Relaxed structures: Sb6SeTe8

Sheets with different numbers of (001) layers were taken from layered Sb6SeTe8, stacked as in the bulk. Indices refer to the conventional cell of the ordered crystal (C2/m). On the hexagonal axes of the simpler crystal in which Se and Te aren't told apart, (001) is of the type {0001}. Each sheet stands free in vacuum, and its atoms and in-plane lattice relaxed.

Sb6SeTe8 (C2/m), relaxed in rVV10 (our DFT code):
{"group": "C2/m", "cell": {"a": 22.653, "b": 4.358, "c": 10.491, "beta": 103.86}, "sites": [["Sb", "4i", 0.0323, 0.5, 0.8165], ["Sb", "4i", 0.1306, 0, 0.1958], ["Sb", "4i", 0.2001, 0, 0.8042], ["Se", "2a", 0, 0, 0], ["Te", "4i", 0.0684, 0, 0.6448], ["Te", "4i", 0.0953, 0.5, 0.3667], ["Te", "4i", 0.1665, 0.5, 0.0009], ["Te", "4i", 0.2391, 0.5, 0.6366]]}

Sb6SeTe8 (C2/m), relaxed in r2SCAN+D3(BJ) (our DFT code):
{"group": "C2/m", "cell": {"a": 22.092, "b": 4.249, "c": 10.567, "beta": 103.44}, "sites": [["Sb", "4i", 0.0326, 0.5, 0.8223], ["Sb", "4i", 0.1304, 0, 0.1912], ["Sb", "4i", 0.2006, 0, 0.8103], ["Se", "2a", 0, 0, 0], ["Te", "4i", 0.0691, 0, 0.6548], ["Te", "4i", 0.0946, 0.5, 0.3579], ["Te", "4i", 0.1665, 0.5, 0.0009], ["Te", "4i", 0.2402, 0.5, 0.6461]]}

A sheet of Sb6SeTe8 (C2/m), 1 layer, relaxed in HSE06+D3 (VASP):
15
Lattice="4.2104 0 0 -2.1052 10.9687 0 0 0 20.4711" pbc="T T F"
Te 2.105 6.149 6.598
Te 0 9.763 6.577
Te 0 2.348 6.692
Sb 0 4.864 8.271
Sb 2.105 8.57 8.277
Sb 2.105 1.147 8.409
Se 0 0 10.236
Te 2.105 3.663 10.236
Te 0 7.306 10.235
Sb 0 9.822 12.062
Sb 0 2.399 12.194
Sb 2.105 6.105 12.2
Te 2.105 8.621 13.779
Te 2.105 1.206 13.894
Te 0 4.82 13.873

A sheet of Sb6SeTe8 (C2/m), 1 layer, relaxed in rVV10 (our DFT code):
15
Lattice="4.313 0 0 -2.1565 11.2233 0 0 0 20.4711" pbc="T T F"
Te 2.157 6.288 6.498
Te 0 9.988 6.49
Te 0 2.4 6.591
Sb 0 4.977 8.205
Sb 2.157 8.768 8.23
Sb 2.157 1.177 8.352
Se 0 0 10.236
Te 2.157 3.748 10.236
Te 0 7.475 10.235
Sb 0 10.046 12.119
Sb 0 2.456 12.241
Sb 2.157 6.247 12.266
Te 2.157 8.823 13.88
Te 2.157 1.235 13.981
Te 0 4.935 13.973

A sheet of Sb6SeTe8 (C2/m), 1 layer, relaxed in r2SCAN+D3(BJ) (our DFT code):
15
Lattice="4.2346 0 0 -2.1173 11.0125 0 0 0 20.4711" pbc="T T F"
Te 2.117 6.165 6.579
Te 0 9.797 6.553
Te 0 2.357 6.672
Sb 0 4.884 8.266
Sb 2.117 8.604 8.265
Sb 2.117 1.15 8.397
Se 0 0 10.236
Te 2.117 3.672 10.239
Te 0 7.34 10.232
Sb 0 9.862 12.074
Sb 0 2.409 12.206
Sb 2.117 6.128 12.205
Te 2.117 8.656 13.799
Te 2.117 1.216 13.918
Te 0 4.848 13.892

A sheet of Sb6SeTe8 (C2/m), 2 layers, relaxed in HSE06+D3 (VASP):
30
Lattice="4.2182 0 0 -2.1091 10.9773 0 0 0 30.657" pbc="T T F"
Te 0 9.775 6.532
Te 0 2.354 6.65
Te 2.109 6.157 6.556
Sb 0 4.875 8.223
Sb 2.109 8.587 8.228
Sb 2.109 1.155 8.362
Se 0 0.005 10.187
Te 2.109 3.667 10.188
Te 0 7.32 10.181
Sb 0 9.836 12.006
Sb 0 2.409 12.142
Sb 2.109 6.118 12.134
Te 2.109 8.627 13.722
Te 2.109 1.211 13.846
Te 0 4.843 13.814
Te 2.109 3.699 16.843
Te 0 7.331 16.811
Te 2.109 10.892 16.935
Sb 0 2.423 18.523
Sb 2.109 6.133 18.515
Sb 0 9.684 18.651
Te 2.109 1.222 20.476
Te 0 4.875 20.469
Se 2.109 8.536 20.47
Sb 0 7.387 22.295
Sb 2.109 3.667 22.434
Sb 2.109 10.932 22.429
Te 2.109 6.187 24.007
Te 0 2.385 24.101
Te 0 9.744 24.125

A sheet of Sb6SeTe8 (C2/m), 2 layers, relaxed in rVV10 (our DFT code):
30
Lattice="4.3334 0 0 -2.1667 11.2691 0 0 0 30.657" pbc="T T F"
Te 2.167 6.316 6.477
Te 0 10.033 6.463
Te 0 2.411 6.573
Sb 0 5.006 8.173
Sb 2.167 8.815 8.191
Sb 2.167 1.189 8.321
Te 2.167 3.757 10.2
Te 0 7.512 10.19
Se -2.167 11.267 10.207
Sb 0 10.091 12.074
Sb 0 2.469 12.198
Sb 2.167 6.281 12.199
Te 2.167 8.844 13.836
Te 2.167 1.238 13.948
Te 0 4.977 13.919
Te 2.167 3.792 16.738
Te 0 7.531 16.709
Te 2.167 11.194 16.821
Sb 0 2.487 18.458
Sb 2.167 6.299 18.459
Sb 0 9.947 18.583
Te 2.167 1.257 20.467
Te 0 5.012 20.457
Se 2.167 8.771 20.45
Sb 0 7.58 22.336
Sb 2.167 3.763 22.484
Sb 2.167 11.223 22.466
Te 2.167 6.357 24.084
Te 0 2.453 24.18
Te 0 10.005 24.194

A sheet of Sb6SeTe8 (C2/m), 2 layers, relaxed in r2SCAN+D3(BJ) (our DFT code):
30
Lattice="4.2419 0 0 -2.1209 11.0283 0 0 0 30.657" pbc="T T F"
Te 2.121 6.177 6.53
Te 0 9.816 6.5
Te 0 2.364 6.624
Sb 0 4.898 8.212
Sb 2.121 8.625 8.205
Sb 2.121 1.159 8.343
Se 0 0.002 10.181
Te 2.121 3.675 10.182
Te 0 7.358 10.169
Sb 0 9.882 12.006
Sb 0 2.418 12.144
Sb 2.121 6.148 12.129
Te 2.121 8.664 13.732
Te 0 4.87 13.822
Te 2.121 1.216 13.861
Te 2.121 3.711 16.835
Te 0 7.365 16.796
Te 2.121 10.945 16.925
Sb 0 2.434 18.528
Sb 2.121 6.163 18.513
Sb 0 9.728 18.651
Te 2.121 1.224 20.488
Te 0 4.906 20.475
Se 2.121 8.579 20.476
Sb 0 7.422 22.314
Sb 2.121 3.683 22.445
Sb 2.121 10.984 22.452
Te 2.121 6.218 24.033
Te 0 2.404 24.127
Te 0 9.794 24.157
